Relaxed structures: Ta2WMoSe8

In Ta2WMoSe8, every Mo atom was replaced by Zr, Sn or Pt. Each began in the structure of Ta2WMoSe8, and the atoms and the lattice relaxed within its symmetry.

Ta2WMoSe8 (P3m1), relaxed in r2SCAN+rVV10 (our DFT code):
{"group": "P3m1", "cell": {"a": 3.379, "c": 26.055}, "sites": [["Mo", "1b", "1/3", "2/3", 0.1244], ["Se", "1b", "1/3", "2/3", 0.3093], ["Se", "1b", "1/3", "2/3", 0.4386], ["Se", "1b", "1/3", "2/3", 0.813], ["Se", "1b", "1/3", "2/3", 0.9387], ["Se", "1c", "2/3", "1/3", 0.0618], ["Se", "1c", "2/3", "1/3", 0.1871], ["Se", "1c", "2/3", "1/3", 0.5612], ["Se", "1c", "2/3", "1/3", 0.6904], ["Ta", "1b", "1/3", "2/3", 0.6258], ["Ta", "1c", "2/3", "1/3", 0.3739], ["W", "1c", "2/3", "1/3", 0.8759]]}

Ta2WMoSe8 (P3m1), relaxed in optB88-vdW (CP2K):
{"group": "P3m1", "cell": {"a": 3.415, "c": 26.352}, "sites": [["Mo", "1b", "1/3", "2/3", 0.1245], ["Se", "1b", "1/3", "2/3", 0.3097], ["Se", "1b", "1/3", "2/3", 0.4388], ["Se", "1b", "1/3", "2/3", 0.8127], ["Se", "1b", "1/3", "2/3", 0.9387], ["Se", "1c", "2/3", "1/3", 0.0617], ["Se", "1c", "2/3", "1/3", 0.1874], ["Se", "1c", "2/3", "1/3", 0.5609], ["Se", "1c", "2/3", "1/3", 0.69], ["Ta", "1b", "1/3", "2/3", 0.6254], ["Ta", "1c", "2/3", "1/3", 0.3743], ["W", "1c", "2/3", "1/3", 0.8757]]}

Ta2WZrSe8 (P3m1), relaxed in rVV10 (our DFT code):
{"group": "P3m1", "cell": {"a": 3.516, "c": 26.151}, "sites": [["Se", "1b", "1/3", "2/3", 0.3118], ["Se", "1b", "1/3", "2/3", 0.4408], ["Se", "1b", "1/3", "2/3", 0.811], ["Se", "1b", "1/3", "2/3", 0.9364], ["Se", "1c", "2/3", "1/3", 0.0566], ["Se", "1c", "2/3", "1/3", 0.1916], ["Se", "1c", "2/3", "1/3", 0.5614], ["Se", "1c", "2/3", "1/3", 0.6904], ["Ta", "1b", "1/3", "2/3", 0.6258], ["Ta", "1c", "2/3", "1/3", 0.3763], ["W", "1c", "2/3", "1/3", 0.8737], ["Zr", "1b", "1/3", "2/3", 0.1243]]}

Ta2WZrSe8 (P3m1), relaxed in optB88-vdW (CP2K):
{"group": "P3m1", "cell": {"a": 3.5, "c": 26.358}, "sites": [["Se", "1b", "1/3", "2/3", 0.3128], ["Se", "1b", "1/3", "2/3", 0.4399], ["Se", "1b", "1/3", "2/3", 0.8118], ["Se", "1b", "1/3", "2/3", 0.9356], ["Se", "1c", "2/3", "1/3", 0.0579], ["Se", "1c", "2/3", "1/3", 0.1908], ["Se", "1c", "2/3", "1/3", 0.5621], ["Se", "1c", "2/3", "1/3", 0.6892], ["Ta", "1b", "1/3", "2/3", 0.6256], ["Ta", "1c", "2/3", "1/3", 0.3763], ["W", "1c", "2/3", "1/3", 0.8737], ["Zr", "1b", "1/3", "2/3", 0.1245]]}

Ta2WSnSe8 (P3m1), relaxed in rVV10 (our DFT code):
{"group": "P3m1", "cell": {"a": 3.53, "c": 26.083}, "sites": [["Se", "1b", "1/3", "2/3", 0.3113], ["Se", "1b", "1/3", "2/3", 0.4402], ["Se", "1b", "1/3", "2/3", 0.8108], ["Se", "1b", "1/3", "2/3", 0.9362], ["Se", "1c", "2/3", "1/3", 0.0547], ["Se", "1c", "2/3", "1/3", 0.196], ["Se", "1c", "2/3", "1/3", 0.5609], ["Se", "1c", "2/3", "1/3", 0.6899], ["Sn", "1b", "1/3", "2/3", 0.1255], ["Ta", "1b", "1/3", "2/3", 0.6253], ["Ta", "1c", "2/3", "1/3", 0.3756], ["W", "1c", "2/3", "1/3", 0.8735]]}

Ta2WSnSe8 (P3m1), relaxed in optB88-vdW (CP2K):
{"group": "P3m1", "cell": {"a": 3.52, "c": 26.3}, "sites": [["Se", "1b", "1/3", "2/3", 0.3126], ["Se", "1b", "1/3", "2/3", 0.4394], ["Se", "1b", "1/3", "2/3", 0.8113], ["Se", "1b", "1/3", "2/3", 0.935], ["Se", "1c", "2/3", "1/3", 0.0557], ["Se", "1c", "2/3", "1/3", 0.1956], ["Se", "1c", "2/3", "1/3", 0.5618], ["Se", "1c", "2/3", "1/3", 0.6886], ["Sn", "1b", "1/3", "2/3", 0.1258], ["Ta", "1b", "1/3", "2/3", 0.6251], ["Ta", "1c", "2/3", "1/3", 0.3758], ["W", "1c", "2/3", "1/3", 0.8732]]}

Ta2WPtSe8 (P3m1), relaxed in r2SCAN+rVV10 (our DFT code):
{"group": "P3m1", "cell": {"a": 3.426, "c": 25.666}, "sites": [["Pt", "1b", "1/3", "2/3", 0.1287], ["Se", "1b", "1/3", "2/3", 0.3055], ["Se", "1b", "1/3", "2/3", 0.4354], ["Se", "1b", "1/3", "2/3", 0.8141], ["Se", "1b", "1/3", "2/3", 0.9405], ["Se", "1c", "2/3", "1/3", 0.0657], ["Se", "1c", "2/3", "1/3", 0.1886], ["Se", "1c", "2/3", "1/3", 0.5596], ["Se", "1c", "2/3", "1/3", 0.6896], ["Ta", "1b", "1/3", "2/3", 0.6246], ["Ta", "1c", "2/3", "1/3", 0.3704], ["W", "1c", "2/3", "1/3", 0.8773]]}

Ta2WPtSe8 (P3m1), relaxed in rVV10 (our DFT code):
{"group": "P3m1", "cell": {"a": 3.479, "c": 25.731}, "sites": [["Pt", "1b", "1/3", "2/3", 0.1285], ["Se", "1b", "1/3", "2/3", 0.3047], ["Se", "1b", "1/3", "2/3", 0.4367], ["Se", "1b", "1/3", "2/3", 0.8131], ["Se", "1b", "1/3", "2/3", 0.9415], ["Se", "1c", "2/3", "1/3", 0.0636], ["Se", "1c", "2/3", "1/3", 0.1899], ["Se", "1c", "2/3", "1/3", 0.5587], ["Se", "1c", "2/3", "1/3", 0.6907], ["Ta", "1b", "1/3", "2/3", 0.6246], ["Ta", "1c", "2/3", "1/3", 0.3707], ["W", "1c", "2/3", "1/3", 0.8774]]}

Ta2WPtSe8 (P3m1), relaxed in optB88-vdW (CP2K):
{"group": "P3m1", "cell": {"a": 3.464, "c": 25.987}, "sites": [["Pt", "1b", "1/3", "2/3", 0.1279], ["Se", "1b", "1/3", "2/3", 0.3065], ["Se", "1b", "1/3", "2/3", 0.4361], ["Se", "1b", "1/3", "2/3", 0.8137], ["Se", "1b", "1/3", "2/3", 0.9403], ["Se", "1c", "2/3", "1/3", 0.0644], ["Se", "1c", "2/3", "1/3", 0.189], ["Se", "1c", "2/3", "1/3", 0.5597], ["Se", "1c", "2/3", "1/3", 0.6894], ["Ta", "1b", "1/3", "2/3", 0.6245], ["Ta", "1c", "2/3", "1/3", 0.3712], ["W", "1c", "2/3", "1/3", 0.8771]]}
